Crystal record: Sc6Mn3AlGa2C3 (C2/m)

This crystal was built from Sc2MnGaC (P4/mmm) by replacing 33.3% of the Ga by Al in an ordered pattern.

VASP relaxed the cell in r2SCAN, with PBE PAW potentials (C, Al, Sc_sv, Mn_pv, Ga_d), a 520 eV cutoff, Gaussian smearing of 0.1 eV. A copy was also relaxed with PBEsol (VASP) and the machine-learned potential PET-OMat-S.

Computing times, on virtual CPUs of a shared Intel Xeon server
Method | k-points | One run
r2SCAN (VASP) | 6×6×4 | not given
r2SCAN (GPAW) | 6×6×4 | 26 min on 8 CPUs
PBEsol (VASP) | 6×6×4 | not given
MS-PBEl (VASP) | 6×6×4 | not given
PET-OMat-S | n/a | under 1 s on 1 CPU
One run is the wall time to compute the 15-atom cell from scratch, at fixed geometry with those k-points, plus any analysis of its bands, orbitals and charges, which differs between methods.

The properties listed below are for a state with no moment on Mn. The formation energy's elemental references include diamond-cubic C and antiferromagnetic fcc Mn. The density of states is a broadened average over interpolated bands, and can be 20% or more from the value at the Fermi level itself.

The crystal is monoclinic, C2/m (No. 12), with a = 9.773 Å, b = 6.411 Å, c = 7.400 Å, β = 101.1°. Its sites are C 2a (0, 0, 0), 4i (0.333, 0, 0.334); Sc 8j (0.411, 0.250, 0.161), 4f (1/4, 1/4, 1/2); Mn 4i (0.163, 0, 0.173), 2d (0, 1/2, 1/2); Al 2c (0, 0, 1/2); Ga 4i (0.662, 0, 0.175).

At 0 K, PET-OMat-S finds a vibration that is very soft or unstable.

Property | Method and value
Formation energy (eV/atom) | r2SCAN gives −0.499, PBEsol gives −0.535, PET-OMat-S gives −0.517
Volume per atom (Å³) | r2SCAN gives 15.17, PBEsol gives 14.77, PET-OMat-S gives 15.29
Bulk modulus (GPa) | PET-OMat-S gives 128
Density of states within 0.4 eV of E_F (states/eV per atom) | r2SCAN gives 0.37, PBEsol gives 0.45

It has no band gap in r2SCAN, and the states at the Fermi level are mainly Mn d and Sc d.